Crystal record: Tm2VIr5C2 (P4/mbm)

The starting structure is that of Sc2VIr5B2 (P4/mbm), with Sc replaced by Tm, and B replaced by C.

Method
VASP relaxed the atoms and the lattice in PBE, with PBE PAW potentials (C, V_pv, Tm_3, Ir), a 520 eV cutoff, Gaussian smearing of 0.1 eV and 3×3×8 k-points along the computed cell's own vectors. The spins are collinear and spin–orbit coupling is left out, so no moment has an orbital part. An atom's moment is the part within a sphere round it, so the atoms' moments needn't add up to the cell's.

Computing times, on virtual CPUs of a shared Intel Xeon server
Method | k-points | Work | Runs | Total CPU time
PBE (VASP) | 3×3×8 | 1 cell of 20 atoms, relaxed | 3 | 1.8 h
A total includes any relaxation, mostly from another method's geometry, and further runs for band edges, spin states, other properties or references, whose cells and meshes can differ.

A machine-learned potential finds that the relaxed structure, once disturbed, distorts and gains about 90 meV per atom or more. The 4f electrons of Tm are frozen in the core, as in Tm³⁺, so no computed moment includes theirs. By Hund's rules the free ion has 7 μB, from spin and orbit together, and a crystal's field can lower that. The PBE formation energy is against the pure elements, each relaxed by the same method, and has no fitted corrections. In a test on known compounds, such values lay typically 0.05 eV per atom from measured enthalpies, and over 0.18 in one case of ten. It doesn't show whether the crystal is stable against other compounds.

Results
Property | Method and value
Net spin moment of the 20-atom cell, without the 4f electrons of Tm | PBE gives 0.01 μB
Formation energy | PBE gives −0.201 eV/atom
Volume | PBE gives 14.17 Å³ per atom

In PBE the state given has no atom with a moment of 0.1 μB or more, and no gap or one of under 0.1 eV. Its spins started with sizes of 2.5 μB on V. The crystal was first relaxed from a start with parallel spins, and one other pattern of signs was then tried at that geometry. That ended with much the same moments as the first. An order that wasn't tried may lie lower. The relaxation kept the symmetry of the atoms and their starting spins. Any distortions of under 0.02 Å were then averaged out.

Structure
The crystal is tetragonal, P4/mbm (No. 127), with a = 9.274 Å, c = 3.295 Å. These and the sites are of the conventional cell, and the computed one has 20 atoms.

Element | Site | Position | Spin moment in PBE, without the 4f electrons of Tm (μB)
C | 4g | 0.1163, 0.3837, 0 | 0.00
V | 2a | 0, 0, 0 | 0.00
Tm | 4g | 0.3200, 0.1800, 0 | 0.00
Ir | 8j | 0.0684, 0.2184, 1/2 | 0.00
Ir | 2c | 0, 1/2, 1/2 | 0.00